Relaxed structures: Au8Zn2Sn

Films of Au8Zn2Sn were cut with (001), (100) or (110) faces. Each has the bulk's composition, and bare surfaces. Indices refer to the conventional cell of the ordered crystal (C2/m). The in-plane lattice was held at the bulk's, and all atoms relaxed.

Au8Zn2Sn (C2/m), relaxed in PBEsol:
{"group": "C2/m", "cell": {"a": 14.669, "b": 4.0, "c": 6.655, "beta": 106.49}, "sites": [["Au", "4i", 0.0406, 0.5, 0.7208], ["Au", "4i", 0.1042, 0, 0.4687], ["Au", "4i", 0.1574, 0.5, 0.2279], ["Au", "4i", 0.1782, 0, 0.9253], ["Sn", "2a", 0, 0, 0], ["Zn", "4i", 0.2175, 0.5, 0.6587]]}

The (001) surface of Au8Zn2Sn (C2/m), 12.8 Å film, relaxed in PBEsol:
22
Lattice="4 0 0 -2 7.3347 0 0 0 25.362" pbc="T T F"
Au 2 4.836 6.891
Zn 2 1.771 7.406
Au 0 6.546 7.465
Au 0 3.318 7.831
Au 0 0.703 8.828
Sn 2 5.402 9.619
Au 2 2.609 9.947
Au 0 7.263 10.921
Au 0 4.295 11.256
Zn 0 1.556 11.569
Au 2 6.145 12.559
Au 2 2.856 12.803
Zn 2 0.109 13.793
Au 0 4.705 14.106
Au 0 1.738 14.441
Au 2 6.391 15.415
Sn 2 3.598 15.743
Au 2 0.963 16.534
Au 0 5.683 17.531
Au 0 2.454 17.897
Zn 2 7.229 17.956
Au 2 4.165 18.471

The (001) surface of Au8Zn2Sn (C2/m), 12.8 Å film, relaxed in r2SCAN:
22
Lattice="4.0131 0 0 -2.0065 7.4376 0 0 0 25.362" pbc="T T F"
Au 2.007 4.828 6.856
Zn 2.007 1.66 7.374
Au 0 6.554 7.389
Au 0 3.203 7.602
Au 0 0.646 8.809
Sn 2.007 5.463 9.598
Au 2.007 2.654 9.878
Au 0 7.435 11.01
Au 0 4.41 11.223
Zn 0 1.657 11.483
Au 2.007 6.223 12.593
Au 2.007 2.903 12.769
Zn 2.007 0.032 13.879
Au 0 4.717 14.139
Au 0 1.692 14.352
Au 2.007 6.473 15.484
Sn 2.007 3.664 15.764
Au 2.007 1.043 16.553
Au 0 5.924 17.76
Zn 0 0.029 17.988
Au 0 2.572 17.973
Au 2.007 4.298 18.506

The (100) surface of Au8Zn2Sn (C2/m), 14.1 Å film, relaxed in PBEsol:
22
Lattice="4 0 0 0 6.6552 0 0 0 26.1511" pbc="T T F"
Zn 0 5.596 6.786
Au 2 0.521 7.076
Au 0 2.501 7.299
Au 2 4.392 7.749
Au 0 0.231 9.18
Sn 2 2.198 9.476
Au 0 4.234 9.975
Au 2 6.043 11.025
Au 0 1.182 11.906
Au 2 3.27 12.006
Zn 0 5.177 12.535
Zn 2 1.072 13.616
Au 0 2.979 14.145
Au 2 5.067 14.245
Au 0 0.206 15.126
Au 2 2.014 16.176
Sn 0 4.051 16.675
Au 2 6.018 16.972
Au 0 1.857 18.403
Au 2 3.747 18.852
Au 0 5.727 19.075
Zn 2 0.652 19.365

The (110) surface of Au8Zn2Sn (C2/m), 7.7 Å film, relaxed in PBEsol:
22
Lattice="6.6552 0.0003 0 -2.0826 7.3117 0 0 0 20.3827" pbc="T T F"
Sn 6.321 0.555 7.004
Zn 0.61 4.614 7.098
Au 0.361 7.267 7.152
Au 2.486 2.832 7.683
Au 5.438 3.01 7.762
Au 2.738 5.712 7.888
Au -1.203 5.619 8.727
Au 4.085 0.985 9.045
Au 1.006 1.016 9.493
Au 1.023 4.044 9.769
Zn 3.783 3.953 9.769
Au 3.55 6.55 10.613
Zn 0.79 6.642 10.614
Au 5.65 2.267 10.889
Au 2.571 2.298 11.338
Au -0.88 4.975 11.656
Au 1.835 4.882 12.494
Au 1.217 0.272 12.62
Au 4.169 0.451 12.7
Au 4.212 3.327 13.231
Zn 3.963 5.98 13.285
Sn 0.334 2.728 13.379
